Computed properties of Ag2In2Te3Se (Pc)

This crystal was modelled from AgInSe2 (Pna21) by replacing 75% of the Se by Te in an ordered pattern.

We optimised the atoms and lattice with plane-wave HSE06 in VASP, keeping the symmetry. For comparison we relaxed it with r2SCAN (VASP) and the machine-learned potential PET-OMat-S.

Computing times, on virtual CPUs of a shared Intel Xeon server
Method | k-points | One run
HSE06 (VASP) | 2×2×2 | 6.8 min on 16 CPUs
r2SCAN (VASP) | 4×3×4 | 2.7 min on 12 CPUs
PET-OMat-S | n/a | under 1 s on 1 CPU
One run is the wall time to compute the 16-atom cell from scratch, at fixed geometry with those k-points, plus any analysis of its bands, orbitals and charges, which differs between methods. Semilocal runs correct the energies, forces and stresses of HSE06 (VASP) for a coarse k-mesh, and a single run's time leaves them out.

Spin-orbit coupling is left out of the properties listed below, though the crystal holds Te. The HSE06 k-mesh is coarse, which can put its gap about 0.1 eV off.

The crystal is monoclinic (Pc). Its primitive cell in POSCAR format:
Ag2In2Te3Se
1.0
7.811 0 0
0 9.0602 -0.0386
0 -0.0317 7.3866
Se Te Ag In
2 6 4 4
Direct
0.0703 0.6231 0.6334
0.4297 0.1231 0.1334
0.9244 0.3707 0.1282
0.5756 0.8707 0.6282
0.0918 0.1244 0.6252
0.9157 0.8806 0.1262
0.4082 0.6244 0.1252
0.5843 0.3806 0.6262
0.1097 0.1247 0.0045
0.9152 0.8682 0.506
0.3903 0.6247 0.5045
0.5848 0.3682 0.006
0.0728 0.6261 0.9893
0.9268 0.3823 0.5087
0.4272 0.1261 0.4893
0.5732 0.8823 0.0087

Property | Method and value
Band gap (eV) | HSE06 gives 1.12, r2SCAN gives 0.63
Formation energy (eV/atom) | HSE06 gives −0.445, r2SCAN gives −0.407, PET-OMat-S gives −0.328
Volume per atom (Å³) | HSE06 gives 32.67, r2SCAN gives 32.52, PET-OMat-S gives 33.46
Bulk modulus (GPa) | PET-OMat-S gives 37

In HSE06 the gap is direct. PBEsol in the program VASP disagrees on the band gap, giving 0.14 eV. Local-orbital PBEsol in the program SIESTA disagrees on the band gap, giving 0.27 eV.

At 0 K, PET-OMat-S finds no imaginary vibration in a supercell of 64 atoms. Its HSE06 energy of mixing from AgInSe2 and AgInTe2 in the Pna21 structure is +4 meV/atom.